Relaxed structures: GaAl2N3

In GaAl2N3, one Al atom in 16 (site 3 of 4) was replaced by Sc, Zn or Hg. All runs used one cell of 48 atoms, in which the atoms and the lattice relaxed.

Sc substituting for Al (site 3 of 4) in GaAl2N3 (P3m1), 1 in 16, relaxed in PBEsol (VASP):
{"group": "P3m1", "cell": {"a": 6.304, "c": 15.221}, "sites": [["Al", "1b", "1/3", "2/3", 0.3331], ["Al", "1b", "1/3", "2/3", 0.6683], ["Al", "1b", "1/3", "2/3", 0.9973], ["Al", "3d", 0.3326, 0.1663, 0.3331], ["Al", "3d", 0.3354, 0.1677, 0.9995], ["Al", "3d", 0.338, 0.169, 0.6672], ["Al", "3d", 0.501, 0.0021, 0.8329], ["Ga", "1a", 0, 0, 0.1656], ["Ga", "1a", 0, 0, 0.5023], ["Ga", "3d", 0.0005, 0.5002, 0.1671], ["Ga", "3d", 0.0008, 0.5004, 0.5006], ["N", "1a", 0, 0, 0.2952], ["N", "1a", 0, 0, 0.6328], ["N", "1a", 0, 0, 0.9668], ["N", "1b", "1/3", "2/3", 0.1228], ["N", "1b", "1/3", "2/3", 0.4575], ["N", "1b", "1/3", "2/3", 0.7944], ["N", "3d", 0.0001, 0.5001, 0.296], ["N", "3d", 0.0016, 0.5008, 0.6291], ["N", "3d", 0.3325, 0.1663, 0.4583], ["N", "3d", 0.3352, 0.1676, 0.1242], ["N", "3d", 0.3532, 0.1766, 0.7909], ["N", "3d", 0.5002, 0.0004, 0.9588], ["Sc", "1a", 0, 0, 0.8312]]}

Zn substituting for Al (site 3 of 4) in GaAl2N3 (P3m1), 1 in 16, spin-polarized, relaxed in PBEsol (VASP):
{"group": "P3m1", "cell": {"a": 6.272, "c": 15.257}, "sites": [["Al", "1b", "1/3", "2/3", 0.3331], ["Al", "1b", "1/3", "2/3", 0.6688], ["Al", "1b", "1/3", "2/3", 0.9974], ["Al", "3d", 0.0011, 0.5005, 0.834], ["Al", "3d", 0.3329, 0.1665, 0.333], ["Al", "3d", 0.3335, 0.1668, 0.998], ["Al", "3d", 0.3344, 0.1672, 0.6684], ["Ga", "1a", 0, 0, 0.1655], ["Ga", "1a", 0, 0, 0.5019], ["Ga", "3d", 0.0001, 0.5001, 0.1668], ["Ga", "3d", 0.0004, 0.5002, 0.5014], ["N", "1a", 0, 0, 0.2945], ["N", "1a", 0, 0, 0.6302], ["N", "1a", 0, 0, 0.9664], ["N", "1b", "1/3", "2/3", 0.1226], ["N", "1b", "1/3", "2/3", 0.4572], ["N", "1b", "1/3", "2/3", 0.7941], ["N", "3d", 0.0001, 0.5, 0.9589], ["N", "3d", 0.0002, 0.5001, 0.2952], ["N", "3d", 0.001, 0.5005, 0.6293], ["N", "3d", 0.3331, 0.1666, 0.4575], ["N", "3d", 0.335, 0.1675, 0.1233], ["N", "3d", 0.3484, 0.1742, 0.7917], ["Zn", "1a", 0, 0, 0.8362]]}

Hg substituting for Al (site 3 of 4) in GaAl2N3 (P3m1), 1 in 16, spin-polarized, relaxed in PBEsol (VASP):
{"group": "P3m1", "cell": {"a": 6.295, "c": 15.376}, "sites": [["Al", "1b", "1/3", "2/3", 0.3334], ["Al", "1b", "1/3", "2/3", 0.6667], ["Al", "1b", "1/3", "2/3", 0.9988], ["Al", "3d", 0.0018, 0.5009, 0.8342], ["Al", "3d", 0.3323, 0.1662, 0.333], ["Al", "3d", 0.3374, 0.1687, 0.664], ["Al", "3d", 0.3378, 0.1689, 0.0027], ["Ga", "1a", 0, 0, 0.1658], ["Ga", "1a", 0, 0, 0.5005], ["Ga", "3d", 0.0009, 0.5004, 0.1689], ["Ga", "3d", 0.0013, 0.5006, 0.4992], ["Hg", "1a", 0, 0, 0.8402], ["N", "1a", 0, 0, 0.2946], ["N", "1a", 0, 0, 0.6291], ["N", "1a", 0, 0, 0.9812], ["N", "1b", "1/3", "2/3", 0.1232], ["N", "1b", "1/3", "2/3", 0.4561], ["N", "1b", "1/3", "2/3", 0.7933], ["N", "3d", 0.0006, 0.5003, 0.2961], ["N", "3d", 0.0026, 0.5013, 0.6263], ["N", "3d", 0.3328, 0.1664, 0.4568], ["N", "3d", 0.3377, 0.1689, 0.1261], ["N", "3d", 0.3719, 0.1859, 0.786], ["N", "3d", 0.5004, 0.0009, 0.9591]]}
